Orthorhombic Ba2TiRuO6 from first principles

The starting structure is that of BaTiO3 (R3m), with 1/2 of the Ti replaced by Ru in one ordered arrangement.

Method
We optimised the atoms and lattice with plane-wave PBE in Quantum ESPRESSO, keeping the symmetry. We then ran r2SCAN (VASP) on the result. For comparison we relaxed it with the machine-learned potential MACE-MPA-0.

Computing times, on virtual CPUs of a shared server
Method | k-points | One run
PBE (Quantum ESPRESSO) | 8×8×4 | 3.3 min on 8 CPUs
r2SCAN (VASP) | 8×8×4 | not given
MACE-MPA-0 | n/a | under 1 s on 1 CPU
One run is the wall time to compute the 10-atom cell from scratch, at fixed geometry with those k-points, plus any analysis of its bands, orbitals and charges, which differs between methods.

PBE often misses the gap of magnetic compounds like this one. The spins were started parallel, and another order may lie lower. The k-mesh alone can make changes of about 3% in the density of states, so its trend here is hardly resolved.

Structure
The crystal is orthorhombic (Amm2). Its primitive cell in POSCAR format:
Ba2TiRuO6
1.0
0 -2.8424 2.8457
0 2.8424 2.8457
-8.106 0 0
O Ti Ru Ba
6 1 1 2
Direct
0.994 0.4945 0.7529
0.4924 0.4924 0.4989
0.4945 0.994 0.7529
0.9828 0.4881 0.2529
0.4924 0.4924 0.0069
0.4881 0.9828 0.2529
0.51 0.51 0.2529
0.4939 0.4939 0.7529
0.9971 0.9971 0.0041
0.9971 0.9971 0.5017

Properties
Property | PBE | MACE-MPA-0 | r2SCAN
Formation energy (eV/atom) | −2.425 | −2.549 | n/a
Spin moment per atom (μB) | 0.07 | n/a | 0.20
Volume per atom (Å³) | 13.11 | 13.41 | n/a
Bulk modulus (GPa) | n/a | 134 | n/a

It has no band gap in PBE, and the states at the Fermi level are mainly Ru d and O p. With 11×11×5 k-points in place of 8×8×4, PBE converged to another spin state.

Stability
At 0 K, MACE-MPA-0 finds no imaginary vibration in a supercell of 40 atoms. PBEsol+U in the program VASP relaxes the crystal into a higher symmetry, or very nearly so.